Relaxed structures: Pd5Cu

Biaxial strain was applied to Pd5Cu in the (001) plane. Positive strain is tensile. The atoms and the rest of the lattice relaxed, so that the only stress is the imposed one.

Pd5Cu (Cmmm), relaxed in r2SCAN (VASP):
{"group": "Cmmm", "cell": {"a": 3.866, "b": 11.636, "c": 3.854}, "sites": [["Cu", "2c", 0, 0.5, 0.5], ["Pd", "2a", 0, 0, 0], ["Pd", "4i", 0, 0.3358, 0], ["Pd", "4j", 0, 0.1624, 0.5]]}

Pd5Cu (Cmmm), relaxed in PBEsol (VASP):
{"group": "Cmmm", "cell": {"a": 3.837, "b": 11.506, "c": 3.819}, "sites": [["Cu", "2c", 0, 0.5, 0.5], ["Pd", "2a", 0, 0, 0], ["Pd", "4i", 0, 0.3354, 0], ["Pd", "4j", 0, 0.1629, 0.5]]}

Pd5Cu (Cmmm), -0.75% biaxial strain in the (001) plane, relaxed in r2SCAN (VASP):
{"group": "Cmmm", "cell": {"a": 3.837, "b": 11.549, "c": 3.897}, "sites": [["Cu", "2c", 0, 0.5, 0.5], ["Pd", "2a", 0, 0, 0], ["Pd", "4i", 0, 0.3356, 0], ["Pd", "4j", 0, 0.1622, 0.5]]}

Pd5Cu (Cmmm), -0.75% biaxial strain in the (001) plane, relaxed in PBEsol (VASP):
{"group": "Cmmm", "cell": {"a": 3.808, "b": 11.419, "c": 3.86}, "sites": [["Cu", "2c", 0, 0.5, 0.5], ["Pd", "2a", 0, 0, 0], ["Pd", "4i", 0, 0.3353, 0], ["Pd", "4j", 0, 0.1627, 0.5]]}

Pd5Cu (Cmmm), +0.75% biaxial strain in the (001) plane, relaxed in r2SCAN (VASP):
{"group": "Cmmm", "cell": {"a": 3.895, "b": 11.723, "c": 3.812}, "sites": [["Cu", "2c", 0, 0.5, 0.5], ["Pd", "2a", 0, 0, 0], ["Pd", "4i", 0, 0.336, 0], ["Pd", "4j", 0, 0.1627, 0.5]]}

Pd5Cu (Cmmm), +0.75% biaxial strain in the (001) plane, relaxed in PBEsol (VASP):
{"group": "Cmmm", "cell": {"a": 3.866, "b": 11.592, "c": 3.778}, "sites": [["Cu", "2c", 0, 0.5, 0.5], ["Pd", "2a", 0, 0, 0], ["Pd", "4i", 0, 0.3356, 0], ["Pd", "4j", 0, 0.1632, 0.5]]}

Pd5Cu (Cmmm), +1.5% biaxial strain in the (001) plane, relaxed in r2SCAN (VASP):
{"group": "Cmmm", "cell": {"a": 3.924, "b": 11.811, "c": 3.769}, "sites": [["Cu", "2c", 0, 0.5, 0.5], ["Pd", "2a", 0, 0, 0], ["Pd", "4i", 0, 0.3362, 0], ["Pd", "4j", 0, 0.163, 0.5]]}

Pd5Cu (Cmmm), +1.5% biaxial strain in the (001) plane, relaxed in PBEsol (VASP):
{"group": "Cmmm", "cell": {"a": 3.895, "b": 11.678, "c": 3.737}, "sites": [["Cu", "2c", 0, 0.5, 0.5], ["Pd", "2a", 0, 0, 0], ["Pd", "4i", 0, 0.3359, 0], ["Pd", "4j", 0, 0.1635, 0.5]]}

Pd5Cu (Cmmm), +1.5% biaxial strain in the (001) plane, other dimensions held, relaxed in r2SCAN (VASP):
{"group": "Cmmm", "cell": {"a": 3.924, "b": 11.811, "c": 3.854}, "sites": [["Cu", "2c", 0, 0.5, 0.5], ["Pd", "2a", 0, 0, 0], ["Pd", "4i", 0, 0.3359, 0], ["Pd", "4j", 0, 0.1626, 0.5]]}

Pd5Cu (Cmmm), +1.5% biaxial strain in the (001) plane, other dimensions held, relaxed in PBEsol (VASP):
{"group": "Cmmm", "cell": {"a": 3.895, "b": 11.678, "c": 3.819}, "sites": [["Cu", "2c", 0, 0.5, 0.5], ["Pd", "2a", 0, 0, 0], ["Pd", "4i", 0, 0.3355, 0], ["Pd", "4j", 0, 0.1632, 0.5]]}
